Relaxed structures: HgBe3S2Se2

Biaxial strain was applied to HgBe3S2Se2 in the (010) plane. Positive strain is tensile. Indices refer to the conventional cell of the ordered crystal (Pmm2). On the tetragonal axes of the simpler crystal in which S and Se aren't told apart, (010) is of the type {100}. The atoms and the rest of the lattice relaxed, so that the only stress is the imposed one.

HgBe3S2Se2 (Pmm2), relaxed in LDA (Quantum ESPRESSO):
{"group": "Pmm2", "cell": {"a": 3.589, "b": 3.623, "c": 10.72}, "sites": [["Be", "1b", 0, 0.5, 0.1438], ["Be", "1b", 0, 0.5, 0.5935], ["Be", "1c", 0.5, 0, 0.3813], ["Hg", "1c", 0.5, 0, 0.882], ["S", "1d", 0.5, 0.5, 0.0426], ["S", "1d", 0.5, 0.5, 0.4866], ["Se", "1a", 0, 0, 0.2624], ["Se", "1a", 0, 0, 0.7078]]}

HgBe3S2Se2 (Pmm2), -2% biaxial strain in the (010) plane, relaxed in r2SCAN (VASP):
{"group": "Pmm2", "cell": {"a": 3.578, "b": 3.737, "c": 10.695}, "sites": [["Be", "1b", 0, 0.5, 0.1453], ["Be", "1b", 0, 0.5, 0.5939], ["Be", "1c", 0.5, 0, 0.382], ["Hg", "1c", 0.5, 0, 0.8838], ["S", "1d", 0.5, 0.5, 0.042], ["S", "1d", 0.5, 0.5, 0.4854], ["Se", "1a", 0, 0, 0.2616], ["Se", "1a", 0, 0, 0.706]]}

HgBe3S2Se2 (Pmm2), -2% biaxial strain in the (010) plane, relaxed in PBEsol (GPAW):
{"group": "Pmm2", "cell": {"a": 3.56, "b": 3.722, "c": 10.623}, "sites": [["Be", "1b", 0, 0.5, 0.1453], ["Be", "1b", 0, 0.5, 0.594], ["Be", "1c", 0.5, 0, 0.3825], ["Hg", "1c", 0.5, 0, 0.884], ["S", "1d", 0.5, 0.5, 0.0416], ["S", "1d", 0.5, 0.5, 0.4852], ["Se", "1a", 0, 0, 0.2614], ["Se", "1a", 0, 0, 0.7059]]}

HgBe3S2Se2 (Pmm2), -1% biaxial strain in the (010) plane, relaxed in r2SCAN (VASP):
{"group": "Pmm2", "cell": {"a": 3.615, "b": 3.71, "c": 10.804}, "sites": [["Be", "1b", 0, 0.5, 0.1448], ["Be", "1b", 0, 0.5, 0.5937], ["Be", "1c", 0.5, 0, 0.3814], ["Hg", "1c", 0.5, 0, 0.8826], ["S", "1d", 0.5, 0.5, 0.0424], ["S", "1d", 0.5, 0.5, 0.486], ["Se", "1a", 0, 0, 0.2622], ["Se", "1a", 0, 0, 0.7069]]}

HgBe3S2Se2 (Pmm2), -1% biaxial strain in the (010) plane, relaxed in PBEsol (GPAW):
{"group": "Pmm2", "cell": {"a": 3.596, "b": 3.693, "c": 10.732}, "sites": [["Be", "1b", 0, 0.5, 0.1446], ["Be", "1b", 0, 0.5, 0.5937], ["Be", "1c", 0.5, 0, 0.3819], ["Hg", "1c", 0.5, 0, 0.8829], ["S", "1d", 0.5, 0.5, 0.042], ["S", "1d", 0.5, 0.5, 0.4859], ["Se", "1a", 0, 0, 0.262], ["Se", "1a", 0, 0, 0.707]]}

HgBe3S2Se2 (Pmm2), +1% biaxial strain in the (010) plane, relaxed in r2SCAN (VASP):
{"group": "Pmm2", "cell": {"a": 3.663, "b": 3.688, "c": 11.022}, "sites": [["Be", "1b", 0, 0.5, 0.6194], ["Be", "1c", 0.5, 0, 0.4066], ["Be", "1c", 0.5, 0, 0.8561], ["Hg", "1b", 0, 0.5, 0.1194], ["S", "1d", 0.5, 0.5, 0.5129], ["S", "1d", 0.5, 0.5, 0.9572], ["Se", "1a", 0, 0, 0.2915], ["Se", "1a", 0, 0, 0.7369]]}

HgBe3S2Se2 (Pmm2), +1% biaxial strain in the (010) plane, relaxed in PBEsol (GPAW):
{"group": "Pmm2", "cell": {"a": 3.643, "b": 3.669, "c": 10.949}, "sites": [["Be", "1b", 0, 0.5, 0.6192], ["Be", "1c", 0.5, 0, 0.4067], ["Be", "1c", 0.5, 0, 0.8565], ["Hg", "1b", 0, 0.5, 0.1192], ["S", "1d", 0.5, 0.5, 0.5128], ["S", "1d", 0.5, 0.5, 0.9574], ["Se", "1a", 0, 0, 0.2911], ["Se", "1a", 0, 0, 0.737]]}

HgBe3S2Se2 (Pmm2), +2% biaxial strain in the (010) plane, relaxed in r2SCAN (VASP):
{"group": "Pmm2", "cell": {"a": 3.642, "b": 3.724, "c": 11.131}, "sites": [["Be", "1b", 0, 0.5, 0.6197], ["Be", "1c", 0.5, 0, 0.4067], ["Be", "1c", 0.5, 0, 0.8564], ["Hg", "1b", 0, 0.5, 0.1202], ["S", "1d", 0.5, 0.5, 0.5126], ["S", "1d", 0.5, 0.5, 0.957], ["Se", "1a", 0, 0, 0.2908], ["Se", "1a", 0, 0, 0.7366]]}

HgBe3S2Se2 (Pmm2), +2% biaxial strain in the (010) plane, relaxed in PBEsol (GPAW):
{"group": "Pmm2", "cell": {"a": 3.621, "b": 3.705, "c": 11.057}, "sites": [["Be", "1b", 0, 0.5, 0.6196], ["Be", "1c", 0.5, 0, 0.4068], ["Be", "1c", 0.5, 0, 0.8569], ["Hg", "1b", 0, 0.5, 0.1201], ["S", "1d", 0.5, 0.5, 0.5123], ["S", "1d", 0.5, 0.5, 0.9573], ["Se", "1a", 0, 0, 0.2904], ["Se", "1a", 0, 0, 0.7366]]}

HgBe3S2Se2 (Pmm2), +2% biaxial strain in the (010) plane, relaxed in LDA (Quantum ESPRESSO):
{"group": "Pmm2", "cell": {"a": 3.577, "b": 3.66, "c": 10.936}, "sites": [["Be", "1b", 0, 0.5, 0.6195], ["Be", "1c", 0.5, 0, 0.4068], ["Be", "1c", 0.5, 0, 0.8572], ["Hg", "1b", 0, 0.5, 0.12], ["S", "1d", 0.5, 0.5, 0.5123], ["S", "1d", 0.5, 0.5, 0.9571], ["Se", "1a", 0, 0, 0.2904], ["Se", "1a", 0, 0, 0.7367]]}

HgBe3S2Se2 (Pmm2), +2% biaxial strain in the (010) plane, other dimensions held, relaxed in r2SCAN (VASP):
{"group": "Pmm2", "cell": {"a": 3.685, "b": 3.724, "c": 11.131}, "sites": [["Be", "1b", 0, 0.5, 0.6196], ["Be", "1c", 0.5, 0, 0.4063], ["Be", "1c", 0.5, 0, 0.8562], ["Hg", "1b", 0, 0.5, 0.1196], ["S", "1d", 0.5, 0.5, 0.5128], ["S", "1d", 0.5, 0.5, 0.9575], ["Se", "1a", 0, 0, 0.2911], ["Se", "1a", 0, 0, 0.7369]]}

HgBe3S2Se2 (Pmm2), +2% biaxial strain in the (010) plane, other dimensions held, relaxed in PBEsol (GPAW):
{"group": "Pmm2", "cell": {"a": 3.667, "b": 3.705, "c": 11.057}, "sites": [["Be", "1b", 0, 0.5, 0.6193], ["Be", "1c", 0.5, 0, 0.4064], ["Be", "1c", 0.5, 0, 0.8567], ["Hg", "1b", 0, 0.5, 0.1194], ["S", "1d", 0.5, 0.5, 0.5126], ["S", "1d", 0.5, 0.5, 0.9578], ["Se", "1a", 0, 0, 0.2906], ["Se", "1a", 0, 0, 0.7371]]}
